Computed properties of Ru4CoNiAlIr5 (Cmm2)

Ru4CoNiAlIr5 was modelled from Ru4CoNiAl6 (Cmmm; itself made from RuAl by substitution) by replacing 83.3% of the Al by Ir in an ordered pattern.

PBEsol: plane-wave DFT, gave the structure
PET-OMat-S: machine-learned potential, relaxed for itself

Computing times, on virtual CPUs of a shared Intel Xeon (Granite Rapids) server
Method | k-points | One run
PBEsol | 8×8×5 | 2.5 min on 2 CPUs
PET-OMat-S | n/a | under 1 s on 1 CPU
One run is the wall time to compute the 12-atom cell from scratch, at fixed geometry with those k-points, plus any analysis of its bands, orbitals and charges, which differs between methods.

The cell's proportions changed by 39% as it relaxed. The density of states is a broadened average over interpolated bands, and can be 20% or more from the value at the Fermi level itself. The properties listed below are for a state with no moment on Co or Ni.

The crystal is orthorhombic (Cmm2). Its primitive cell in extended XYZ format, in Å:
12
Lattice="-1.8902 5.5911 0 -1.8902 -5.5911 0 0 0 7.5298" pbc="T T T"
Ir -1.89 -3.739 5.654
Ir -1.89 -3.713 1.876
Ir -1.89 3.739 5.654
Ir -1.89 3.713 1.876
Ir -1.89 0 5.676
Al -1.89 0 1.891
Co 0 0 7.437
Ni 0 0 3.816
Ru -1.89 1.885 7.522
Ru -1.89 1.904 3.775
Ru -1.89 -1.885 7.522
Ru -1.89 -1.904 3.775

At 0 K, PET-OMat-S finds no imaginary vibration in a supercell of 48 atoms.

Method | Formation energy (eV/atom) | Volume per atom (Å³) | Bulk modulus (GPa) | Density of states within 0.4 eV of E_F (states/eV per atom)
PBEsol | −0.076 | 13.26 | n/a | 1.04
PET-OMat-S | −0.081 | 13.72 | 256 | n/a

It has no band gap in PBEsol, and the states at the Fermi level are mainly Ru d and Ir d.